Relaxed structures: TiNbWAl9

In TiNbWAl9, one Nb atom in 5 was replaced by Mo, Hf or Ta. All runs used one cell of 60 atoms, in which the atoms and the lattice relaxed.

TiNbWAl9 (Cm), relaxed in HSE06:
{"group": "Cm", "cell": {"a": 9.286, "b": 3.799, "c": 11.401, "beta": 113.8}, "sites": [["Al", "2a", 0.0027, 0, 0.2481], ["Al", "2a", 0.1659, 0.5, 0.4161], ["Al", "2a", 0.1669, 0.5, 0.9181], ["Al", "2a", 0.1705, 0.5, 0.1647], ["Al", "2a", 0.3307, 0, 0.5826], ["Al", "2a", 0.3334, 0, 0.8362], ["Al", "2a", 0.3361, 0, 0.0838], ["Al", "2a", 0.4957, 0.5, 0.4991], ["Al", "2a", 0.498, 0.5, 0.751], ["Nb", "2a", 0.1633, 0.5, 0.6623], ["Ti", "2a", 0.0017, 0, 0.0027], ["W", "2a", 0.3351, 0, 0.3352]]}

Mo substituting for Nb in TiNbWAl9 (Cm), 1 in 5, relaxed in r2SCAN:
60
Lattice="-9.2542 0 0.0378 4.6271 -9.5062 -0.0189 4.598 0 10.4071" pbc="T T T"
Ti -0.005 -7.608 0.021
Ti -4.626 -5.707 0.042
Ti 0.001 -3.8 0.023
Ti -4.632 -1.898 0.04
Ti 0 0 0.022
Al -2.727 -7.607 0.882
Al 1.902 -5.705 0.866
Al -2.725 -3.801 0.885
Al -7.354 -1.899 0.901
Al -2.728 0 0.885
Al 3.806 -7.606 1.702
Al -0.825 -5.705 1.724
Al -5.452 -3.801 1.743
Al -0.821 -1.9 1.72
Al -5.448 0 1.738
Al 1.119 -7.606 2.589
Al -3.512 -5.704 2.605
Al 1.115 -3.803 2.586
Al -3.508 -1.9 2.608
Al 1.118 0 2.586
W -1.553 -7.616 3.508
W 3.066 -5.712 3.484
W -1.561 -3.794 3.503
W -6.18 -1.891 3.527
W -1.567 0 3.51
Al 5.001 -7.605 4.314
Al 0.378 -5.709 4.335
Al 0.374 -1.901 4.333
Al -4.249 -3.798 4.354
Al -4.249 0 4.356
Al 2.332 -7.618 5.206
Al -2.297 -5.703 5.209
Al 2.33 -3.803 5.19
Al -2.295 -1.888 5.225
Al -6.93 0 5.229
Al -0.382 -7.611 6.075
Al 4.24 -5.706 6.053
Al -0.387 -3.801 6.072
Al -5.009 -1.896 6.093
Al -0.39 0 6.074
Nb 6.159 -7.612 6.882
Nb 1.532 -5.716 6.901
Nb -3.095 -3.79 6.92
Nb 1.532 -1.894 6.901
Mo -3.098 0 6.903
Al 3.469 -7.611 7.818
Al -1.152 -5.707 7.837
Al 3.475 -3.799 7.818
Al -1.158 -1.896 7.837
Al -5.778 0 7.85
Al 0.77 -7.623 8.705
Al 5.392 -5.702 8.698
Al 0.764 -3.804 8.717
Al -3.857 -1.883 8.724
Al 0.762 0 8.72
Al 7.313 -7.606 9.544
Al 2.681 -5.706 9.562
Al -1.946 -3.8 9.581
Al 2.686 -1.9 9.563
Al -1.946 0 9.579

Mo substituting for Nb in TiNbWAl9 (Cm), 1 in 5, relaxed in PBEsol:
60
Lattice="-9.249 0 0.031 4.6245 -9.4883 -0.0155 4.6031 0 10.3892" pbc="T T T"
Ti -0.004 -7.594 0.02
Ti -4.623 -5.696 0.037
Ti 0.002 -3.792 0.021
Ti -4.629 -1.895 0.035
Ti 0 0 0.023
Al -2.724 -7.592 0.877
Al 1.902 -5.694 0.864
Al -2.722 -3.794 0.88
Al -7.349 -1.896 0.893
Al -2.725 0 0.88
Al 3.811 -7.591 1.703
Al -0.818 -5.693 1.72
Al -5.443 -3.795 1.736
Al -0.814 -1.897 1.719
Al -5.438 0 1.734
Al 1.121 -7.591 2.586
Al -3.507 -5.693 2.598
Al 1.117 -3.796 2.583
Al -3.504 -1.897 2.601
Al 1.12 0 2.583
W -1.549 -7.599 3.499
W 3.067 -5.7 3.478
W -1.557 -3.788 3.494
W -6.173 -1.889 3.514
W -1.561 0 3.501
Al 5.001 -7.591 4.31
Al 0.381 -5.698 4.327
Al -4.244 -3.791 4.343
Al 0.377 -1.898 4.326
Al -4.243 0 4.345
Al 2.33 -7.604 5.196
Al -2.296 -5.692 5.195
Al 2.328 -3.796 5.18
Al -2.295 -1.885 5.211
Al -6.924 0 5.212
Al 4.241 -5.695 6.045
Al -0.378 -7.596 6.063
Al -0.383 -3.794 6.06
Al -5.003 -1.893 6.078
Al -0.386 0 6.062
Nb 6.16 -7.598 6.875
Nb 1.536 -5.704 6.89
Nb -3.089 -3.784 6.906
Nb 1.535 -1.891 6.89
Mo -3.094 0 6.889
Al 3.472 -7.596 7.803
Al -1.146 -5.696 7.819
Al 3.478 -3.792 7.803
Al -1.153 -1.892 7.819
Al -5.77 0 7.829
Al 0.774 -7.61 8.687
Al 5.393 -5.691 8.683
Al 0.768 -3.797 8.699
Al -3.851 -1.879 8.703
Al 0.765 0 8.701
Al 7.316 -7.592 9.529
Al 2.687 -5.696 9.543
Al 2.692 -1.896 9.544
Al -1.938 -3.793 9.559
Al -1.938 0 9.558

Mo substituting for Nb in TiNbWAl9 (Cm), 1 in 5, relaxed in HSE06:
60
Lattice="-9.2634 0 0.0271 4.6317 -9.4933 -0.0136 4.6146 0 10.4019" pbc="T T T"
Ti -0.006 -7.599 0.022
Ti -4.631 -5.7 0.036
Ti 0.001 -3.794 0.023
Ti -4.638 -1.894 0.035
Ti 0.001 0 0.022
Al -2.731 -7.597 0.874
Al 1.903 -5.697 0.863
Al -2.728 -3.796 0.876
Al -7.363 -1.897 0.887
Al -2.732 0 0.878
Al 3.813 -7.596 1.704
Al -0.823 -5.698 1.718
Al -5.454 -3.796 1.731
Al -0.819 -1.897 1.718
Al -5.45 0 1.731
Al 1.12 -7.595 2.584
Al -3.516 -5.695 2.593
Al 1.116 -3.798 2.579
Al -3.512 -1.898 2.597
Al 1.119 0 2.58
W -1.552 -7.603 3.507
W 3.071 -5.702 3.487
W -1.56 -3.791 3.501
W -6.184 -1.89 3.52
W -1.569 0 3.516
Al 5.011 -7.594 4.32
Al 0.383 -5.7 4.334
Al -4.249 -3.793 4.348
Al 0.379 -1.899 4.334
Al -4.251 0 4.348
Al 2.337 -7.604 5.205
Al -2.297 -5.695 5.205
Al 2.334 -3.798 5.191
Al -2.295 -1.889 5.218
Al -6.933 0 5.217
Al -0.374 -7.599 6.069
Al 4.253 -5.697 6.055
Al -0.378 -3.796 6.069
Al -5.006 -1.894 6.083
Al -0.379 0 6.071
Nb 6.176 -7.603 6.879
Nb 1.544 -5.711 6.892
Nb -3.088 -3.783 6.906
Nb 1.544 -1.891 6.892
Mo -3.089 0 6.879
Al 3.485 -7.6 7.816
Al -1.141 -5.7 7.83
Al 3.491 -3.793 7.816
Al -1.147 -1.894 7.829
Al -5.774 0 7.836
Al 0.783 -7.615 8.695
Al 5.408 -5.694 8.696
Al 0.776 -3.799 8.71
Al -3.849 -1.878 8.709
Al 0.773 0 8.711
Al 7.333 -7.597 9.544
Al 2.695 -5.699 9.557
Al -1.937 -3.794 9.57
Al 2.701 -1.897 9.557
Al -1.935 0 9.57

Hf substituting for Nb in TiNbWAl9 (Cm), 1 in 5, relaxed in r2SCAN:
60
Lattice="-9.2993 0 0.0292 4.6496 -9.53 -0.0146 4.6303 0 10.4357" pbc="T T T"
Ti -0.002 -7.621 0.032
Ti -4.656 -5.713 0.048
Ti -0.007 -3.817 0.033
Ti -4.652 -1.909 0.046
Ti -0.006 0 0.029
Al -2.739 -7.619 0.894
Al 1.911 -5.716 0.876
Al -2.738 -3.814 0.89
Al -7.389 -1.911 0.908
Al -2.741 0 0.888
Al 3.823 -7.621 1.713
Al -0.824 -5.718 1.727
Al -5.474 -3.812 1.742
Al -0.827 -1.909 1.727
Al -5.479 0 1.743
Al 1.126 -7.623 2.593
Al -3.521 -5.717 2.611
Al 1.128 -3.813 2.596
Al -3.524 -1.907 2.607
Al 1.129 0 2.598
W -1.569 -7.615 3.496
W 3.088 -5.711 3.485
W -1.561 -3.819 3.499
W -6.218 -1.915 3.51
W -1.556 0 3.488
Al 5.038 -7.623 4.326
Al 0.385 -5.714 4.341
Al 0.388 -1.907 4.34
Al -4.264 -3.816 4.355
Al -4.265 0 4.352
Al 2.362 -7.611 5.191
Al -2.287 -5.719 5.223
Al 2.363 -3.811 5.208
Al -2.287 -1.919 5.206
Al -6.931 0 5.239
Al -0.38 -7.616 6.084
Al 4.274 -5.715 6.07
Al -0.376 -3.815 6.085
Al -5.03 -1.914 6.099
Al -0.371 0 6.081
Nb 6.198 -7.616 6.908
Nb 1.548 -5.709 6.921
Nb -3.102 -3.821 6.936
Nb 1.549 -1.914 6.923
Hf -3.099 0 6.953
Al 3.496 -7.614 7.834
Al 3.491 -3.816 7.836
Al -1.154 -1.916 7.849
Al -1.159 -5.714 7.85
Al -5.815 0 7.872
Al 0.759 -7.602 8.749
Al 5.413 -5.719 8.719
Al 0.763 -3.811 8.733
Al 0.767 0 8.73
Al -3.891 -1.928 8.763
Al 7.346 -7.621 9.571
Al 2.697 -5.715 9.587
Al -1.953 -3.815 9.601
Al 2.696 -1.909 9.586
Al -1.948 0 9.608

Hf substituting for Nb in TiNbWAl9 (Cm), 1 in 5, relaxed in PBEsol:
60
Lattice="-9.2875 0 0.0252 4.6437 -9.5114 -0.0126 4.6288 0 10.416" pbc="T T T"
Ti -0.002 -7.606 0.03
Ti -4.651 -5.701 0.045
Ti -0.007 -3.81 0.032
Ti -4.646 -1.905 0.043
Ti -0.006 0 0.029
Al -2.735 -7.604 0.889
Al 1.909 -5.705 0.872
Al -2.735 -3.807 0.885
Al -7.379 -1.907 0.901
Al -2.736 0 0.883
Al 3.825 -7.605 1.711
Al -0.816 -5.707 1.723
Al -5.46 -3.804 1.735
Al -0.819 -1.906 1.724
Al -5.467 0 1.738
Al 1.126 -7.608 2.587
Al -3.516 -5.706 2.603
Al 1.128 -3.806 2.591
Al -3.518 -1.904 2.6
Al 1.129 0 2.592
W -1.565 -7.597 3.488
W 3.086 -5.697 3.478
W -1.557 -3.814 3.491
W -6.208 -1.914 3.5
W -1.553 0 3.479
Al 5.034 -7.607 4.321
Al 0.387 -5.702 4.334
Al -4.257 -3.809 4.347
Al 0.39 -1.904 4.334
Al -4.258 0 4.342
Al 2.357 -7.596 5.18
Al -2.287 -5.707 5.212
Al 2.356 -3.804 5.199
Al -2.287 -1.916 5.193
Al -6.926 0 5.222
Al -0.378 -7.6 6.073
Al 4.271 -5.703 6.062
Al -0.373 -3.808 6.075
Al -5.021 -1.911 6.086
Al -0.367 0 6.07
Nb 6.193 -7.602 6.898
Nb 1.549 -5.697 6.909
Nb -3.095 -3.815 6.922
Nb 1.55 -1.909 6.911
Hf -3.092 0 6.939
Al 3.495 -7.599 7.819
Al -1.155 -5.703 7.833
Al 3.489 -3.809 7.821
Al -1.149 -1.913 7.832
Al -5.805 0 7.852
Al 0.76 -7.587 8.731
Al 5.408 -5.708 8.703
Al 0.764 -3.803 8.715
Al -3.884 -1.925 8.744
Al 0.769 0 8.713
Al 7.341 -7.606 9.554
Al 2.698 -5.704 9.567
Al -1.945 -3.807 9.579
Al 2.698 -1.905 9.566
Al -1.941 0 9.587

Hf substituting for Nb in TiNbWAl9 (Cm), 1 in 5, relaxed in HSE06:
60
Lattice="-9.3077 0 0.0216 4.6538 -9.5172 -0.0108 4.643 0 10.4313" pbc="T T T"
Ti -0.002 -7.61 0.034
Ti -4.662 -5.704 0.046
Ti -0.008 -3.813 0.036
Ti -4.656 -1.907 0.044
Ti -0.007 0 0.03
Al -2.742 -7.609 0.887
Al 1.914 -5.708 0.873
Al -2.74 -3.809 0.884
Al -7.396 -1.908 0.898
Al -2.744 0 0.883
Al 3.83 -7.61 1.714
Al -0.82 -5.711 1.725
Al -5.474 -3.806 1.735
Al -0.824 -1.907 1.724
Al -5.481 0 1.735
Al 1.126 -7.613 2.586
Al -3.525 -5.71 2.601
Al 1.129 -3.808 2.59
Al -3.528 -1.904 2.597
Al 1.129 0 2.591
W -1.569 -7.606 3.493
W 3.094 -5.703 3.487
W -1.56 -3.814 3.498
W -6.223 -1.911 3.504
W -1.555 0 3.485
Al 5.047 -7.613 4.33
Al 0.39 -5.705 4.341
Al 0.393 -1.904 4.341
Al -4.266 0 4.348
Al -4.263 -3.812 4.352
Al 2.367 -7.598 5.187
Al -2.287 -5.712 5.217
Al 2.367 -3.805 5.206
Al -2.287 -1.919 5.197
Al -6.936 0 5.23
Al -0.374 -7.604 6.082
Al 4.286 -5.707 6.072
Al -0.368 -3.81 6.083
Al -5.028 -1.913 6.093
Al -0.362 0 6.079
Nb 6.212 -7.606 6.904
Nb 1.557 -5.699 6.913
Nb -3.097 -3.818 6.923
Nb 1.558 -1.911 6.915
Hf -3.095 0 6.944
Al 3.508 -7.603 7.832
Al -1.153 -5.706 7.844
Al 3.501 -3.812 7.833
Al -1.146 -1.915 7.842
Al -5.815 0 7.862
Al 0.765 -7.587 8.745
Al 5.425 -5.713 8.716
Al 0.772 -3.804 8.727
Al 0.775 0 8.724
Al -3.889 -1.93 8.756
Al 7.359 -7.611 9.57
Al 2.705 -5.707 9.583
Al -1.949 -3.81 9.593
Al 2.706 -1.907 9.581
Al -1.941 0 9.6

Ta substituting for Nb in TiNbWAl9 (Cm), 1 in 5, relaxed in r2SCAN:
60
Lattice="-9.2758 0 0.0341 4.6379 -9.5136 -0.0171 4.613 0 10.4216" pbc="T T T"
Ti -0.003 -7.612 0.027
Ti -4.64 -5.708 0.044
Ti -0.002 -3.806 0.027
Ti -4.641 -1.902 0.044
Ti -0.003 0 0.029
Al -2.731 -7.611 0.888
Al 1.907 -5.708 0.871
Al -2.731 -3.806 0.888
Al -7.369 -1.902 0.905
Al -2.731 0 0.888
Al 3.814 -7.61 1.707
Al -0.824 -5.709 1.724
Al -5.462 -3.805 1.741
Al -0.824 -1.903 1.724
Al -5.462 0 1.742
Al 1.122 -7.611 2.591
Al -3.516 -5.708 2.608
Al 1.122 -3.806 2.591
Al -3.516 -1.902 2.608
Al 1.122 0 2.591
W -1.56 -7.611 3.503
W 3.076 -5.707 3.485
W -1.561 -3.806 3.502
W -6.198 -1.902 3.52
W -1.56 0 3.499
Al 5.019 -7.611 4.321
Al 0.38 -5.708 4.339
Al 0.381 -1.902 4.338
Al -4.258 -3.806 4.356
Al -4.254 0 4.359
Al 2.346 -7.61 5.198
Al -2.292 -5.709 5.217
Al 2.345 -3.805 5.2
Al -2.292 -1.904 5.215
Al -6.934 0 5.232
Al -0.378 -7.613 6.081
Al 4.256 -5.709 6.063
Al -0.382 -3.805 6.08
Al -5.016 -1.901 6.099
Al -0.387 0 6.081
Nb 6.177 -7.612 6.894
Nb 1.539 -5.706 6.911
Nb -3.099 -3.808 6.928
Nb 1.539 -1.902 6.911
Ta -3.099 0 6.932
Al 3.478 -7.613 7.824
Al -1.156 -5.708 7.842
Al 3.482 -3.805 7.825
Al -1.16 -1.901 7.841
Al -5.79 0 7.86
Al 0.763 -7.609 8.727
Al 5.402 -5.709 8.709
Al 0.764 -3.805 8.726
Al -3.875 -1.905 8.744
Al 0.767 0 8.727
Al 7.326 -7.612 9.557
Al 2.688 -5.708 9.573
Al -1.95 -3.806 9.59
Al 2.688 -1.902 9.574
Al -1.952 0 9.587

Ta substituting for Nb in TiNbWAl9 (Cm), 1 in 5, relaxed in PBEsol:
60
Lattice="-9.2659 0 0.0293 4.633 -9.4946 -0.0146 4.6135 0 10.4025" pbc="T T T"
Ti -0.003 -7.596 0.026
Ti -4.635 -5.696 0.041
Ti -0.002 -3.799 0.026
Ti -4.636 -1.898 0.04
Ti -0.003 0 0.028
Al -2.728 -7.596 0.883
Al 1.905 -5.697 0.868
Al -2.728 -3.798 0.883
Al -7.361 -1.899 0.898
Al -2.728 0 0.883
Al 3.816 -7.595 1.707
Al -0.817 -5.698 1.721
Al -5.45 -3.797 1.736
Al -0.816 -1.9 1.721
Al -5.45 0 1.736
Al 1.122 -7.596 2.587
Al -3.511 -5.697 2.601
Al 1.122 -3.798 2.586
Al -3.511 -1.899 2.601
Al 1.123 0 2.587
W -1.556 -7.596 3.495
W 3.075 -5.696 3.479
W -1.558 -3.799 3.493
W -6.189 -1.899 3.509
W -1.556 0 3.49
Al 5.016 -7.596 4.316
Al 0.382 -5.696 4.332
Al -4.25 -3.798 4.347
Al 0.383 -1.898 4.331
Al -4.247 0 4.349
Al 2.342 -7.594 5.188
Al -2.292 -5.698 5.205
Al 2.341 -3.797 5.19
Al -2.291 -1.901 5.202
Al -6.927 0 5.218
Al -0.376 -7.597 6.07
Al 4.254 -5.697 6.055
Al -0.379 -3.798 6.069
Al -5.009 -1.898 6.085
Al -0.382 0 6.07
Nb 6.174 -7.596 6.885
Nb 1.541 -5.694 6.899
Nb -3.092 -3.801 6.914
Nb 1.541 -1.898 6.899
Ta -3.093 0 6.919
Al 3.479 -7.597 7.809
Al -1.152 -5.697 7.824
Al 3.481 -3.798 7.81
Al -1.154 -1.898 7.823
Al -5.782 0 7.84
Al 0.764 -7.593 8.709
Al 5.399 -5.698 8.692
Al 0.766 -3.797 8.707
Al -3.869 -1.902 8.724
Al 0.768 0 8.708
Al 7.324 -7.596 9.54
Al 2.691 -5.696 9.554
Al -1.942 -3.798 9.568
Al 2.691 -1.898 9.554
Al -1.944 0 9.566

Ta substituting for Nb in TiNbWAl9 (Cm), 1 in 5, relaxed in HSE06:
60
Lattice="-9.2819 0 0.0271 4.641 -9.4992 -0.0135 4.624 0 10.4171" pbc="T T T"
Ti -0.004 -7.6 0.028
Ti -4.644 -5.699 0.042
Ti -0.003 -3.8 0.029
Ti -4.645 -1.899 0.042
Ti -0.004 0 0.031
Al -2.733 -7.6 0.882
Al 1.908 -5.699 0.868
Al -2.733 -3.8 0.881
Al -7.374 -1.9 0.895
Al -2.732 0 0.882
Al 3.82 -7.599 1.708
Al -0.821 -5.7 1.721
Al -5.462 -3.799 1.734
Al -0.821 -1.9 1.721
Al -5.462 0 1.735
Al 1.122 -7.6 2.585
Al -3.519 -5.699 2.599
Al 1.122 -3.8 2.585
Al -3.519 -1.9 2.599
Al 1.122 0 2.585
W -1.56 -7.599 3.501
W 3.081 -5.698 3.487
W -1.56 -3.801 3.5
W -6.2 -1.9 3.515
W -1.559 0 3.498
Al 5.026 -7.6 4.325
Al 0.384 -5.699 4.339
Al 0.385 -1.899 4.339
Al -4.257 -3.8 4.353
Al -4.253 0 4.355
Al 2.349 -7.596 5.195
Al -2.293 -5.7 5.212
Al 2.347 -3.799 5.199
Al -2.292 -1.903 5.208
Al -6.937 0 5.224
Al -0.373 -7.6 6.079
Al 4.266 -5.7 6.065
Al -0.375 -3.8 6.079
Al -5.014 -1.899 6.092
Al -0.378 0 6.079
Nb 6.188 -7.6 6.889
Nb 1.547 -5.697 6.903
Nb -3.094 -3.802 6.916
Nb 1.547 -1.899 6.903
Ta -3.095 0 6.921
Al 3.489 -7.601 7.822
Al -1.15 -5.699 7.836
Al 3.491 -3.8 7.823
Al -1.152 -1.899 7.835
Al -5.788 0 7.85
Al 0.77 -7.596 8.722
Al 5.413 -5.7 8.706
Al 0.772 -3.799 8.72
Al -3.871 -1.904 8.736
Al 0.774 0 8.721
Al 7.336 -7.6 9.556
Al 2.696 -5.699 9.569
Al -1.945 -3.8 9.582
Al 2.695 -1.899 9.569
Al -1.947 0 9.58
